Hexagonal NbMoRh6 from first principles

NbMoRh6 was derived from NbMoCo6 (P-6m2; itself made from NbCo3 by substitution) by replacing Co by Rh.

We optimised the atoms and lattice with plane-wave r2SCAN in VASP, keeping the symmetry. For comparison we relaxed it with the machine-learned potential SevenNet-0.

Computing times, on virtual CPUs of a shared Intel Xeon server
Method | k-points | One run
r2SCAN (VASP) | 9×9×10 | not given
r2SCAN (GPAW) | 9×9×10 | 7.6 min on 8 CPUs
r2SCAN+rVV10 (VASP) | 9×9×10 | not given
SevenNet-0 | n/a | under 1 s on 1 CPU
One run is the wall time to compute the 8-atom cell from scratch, at fixed geometry with those k-points, plus any analysis of its bands, orbitals and charges, which differs between methods.

The density of states is a broadened average over interpolated bands, and can be 20% or more from the value at the Fermi level itself.

The crystal is hexagonal, P-6m2 (No. 187), with a = 5.488 Å, c = 4.373 Å. Its sites are Rh 3k (0.3277, 0.1639, 1/2), 3j (0.1669, 0.3339, 0); Nb 1e (2/3, 1/3, 0); Mo 1d (1/3, 2/3, 1/2).

Method | Formation energy (eV/atom) | Volume per atom (Å³) | Bulk modulus (GPa) | Density of states at E_F (states/eV per atom)
r2SCAN | −0.422 | 14.26 | n/a | 0.69
SevenNet-0 | −0.398 | 14.72 | 244 | n/a

It has no band gap in r2SCAN, and the states at the Fermi level are mainly Rh d.

At 0 K, SevenNet-0 finds no imaginary vibration in a supercell of 64 atoms.